Relaxed structures: MgGa5O8

In MgGa5O8, a fraction x of the Ga atoms was replaced by In. Every composition used one cell of 14 atoms with 5 of these sites, and the atoms and the lattice relaxed.

MgGa5O8 (F-43m), relaxed in PBEsol (VASP):
{"group": "F-43m", "cell": {"a": 8.44}, "sites": [["Ga", "4c", 0.25, 0.25, 0.25], ["Ga", "16e", 0.1266, 0.1266, 0.6266], ["Mg", "4a", 0, 0, 0], ["O", "16e", 0.1144, 0.1144, 0.3856], ["O", "16e", 0.1365, 0.1365, 0.8635]]}

MgInGa4O8 (F-43m), relaxed in PBEsol (VASP):
{"group": "F-43m", "cell": {"a": 8.569}, "sites": [["Ga", "16e", 0.1266, 0.1266, 0.6266], ["In", "4c", 0.25, 0.25, 0.25], ["Mg", "4a", 0, 0, 0], ["O", "16e", 0.1082, 0.1082, 0.3918], ["O", "16e", 0.137, 0.137, 0.863]]}

MgIn3Ga2O8 (Imm2), relaxed in PBEsol (VASP):
{"group": "Imm2", "cell": {"a": 6.136, "b": 6.385, "c": 8.826}, "sites": [["Ga", "4c", 0.246, 0.5, 0.8728], ["In", "2b", 0, 0.5, 0.2555], ["In", "4d", 0, 0.2522, 0.6254], ["Mg", "2a", 0, 0, 0.0023], ["O", "4c", 0.2362, 0, 0.6013], ["O", "4c", 0.2421, 0.5, 0.6438], ["O", "4d", 0, 0.2079, 0.3794], ["O", "4d", 0, 0.2801, 0.8733]]}

MgIn4GaO8 (R3m), relaxed in PBEsol (VASP):
{"group": "R3m", "cell": {"a": 6.4, "c": 15.32}, "sites": [["Ga", "3a", 0, 0, 0.3727], ["In", "3a", 0, 0, 0.7533], ["In", "9b", 0.0033, 0.5016, 0.8753], ["Mg", "3a", 0, 0, 0.0004], ["O", "3a", 0, 0, 0.1313], ["O", "3a", 0, 0, 0.6158], ["O", "9b", 0.0426, 0.5213, 0.1221], ["O", "9b", 0.1815, 0.363, 0.9615]]}

MgIn5O8 (F-43m), relaxed in PBEsol (VASP):
{"group": "F-43m", "cell": {"a": 9.12}, "sites": [["In", "4c", 0.25, 0.25, 0.25], ["In", "16e", 0.1265, 0.1265, 0.6265], ["Mg", "4a", 0, 0, 0], ["O", "16e", 0.1147, 0.1147, 0.3853], ["O", "16e", 0.1315, 0.1315, 0.8685]]}
